Sr2LaTaP4 (C2/m)

This crystal was built from Sr2LaTaN4 (C2/m; itself made from SrCeN2 by substitution) by replacing N by P.

Method
We optimised the atoms and lattice with plane-wave PBE in VASP, keeping the symmetry. We then ran LAK (VASP) on the result. For comparison we relaxed it with the machine-learned potential MACE-MPA-0.

Computing times, on virtual CPUs of a shared server
Method | k-points | One run
PBE (VASP) | 11×11×6 | 2.5 min on 12 CPUs
LAK (VASP) | 11×11×6 | 9.6 min on 6 CPUs
MACE-MPA-0 | n/a | under 1 s on 1 CPU
One run is the wall time to compute the 8-atom cell from scratch, at fixed geometry with those k-points, plus any analysis of its bands, orbitals and charges, which differs between methods.

The density of states is a broadened average over interpolated bands, and can be 20% or more from the value at the Fermi level itself. The formation energy's elemental references include orthorhombic P.

Structure
The crystal is monoclinic (C2/m). Its primitive cell in fractional coordinates:
a, b, c = 7.31, 7.31, 7.082 Å; α, β, γ = 100.05°, 100.05°, 31.8°
P 0.898 0.898 0.1025
P 0.102 0.102 0.8975
P 0.388 0.388 0.6674
P 0.612 0.612 0.3326
Sr 0.7414 0.7414 0.7519
Sr 0.2586 0.2586 0.2481
La 0 0 0.5
Ta 0.5 0.5 0

Properties
Formation energy (eV/atom): PBE gives −1.034, MACE-MPA-0 gives −1.027
Volume per atom (Å³): PBE gives 24.51, MACE-MPA-0 gives 24.66
Bulk modulus (GPa): MACE-MPA-0 gives 65
Density of states at E_F (states/eV per atom): PBE gives 0.18, LAK gives 0.09

It has no band gap in PBE, and the states at the Fermi level are mainly P p and Ta d.

Stability
At 0 K, MACE-MPA-0 finds it unstable, with imaginary vibration at the zone centre (down to 62i cm⁻¹).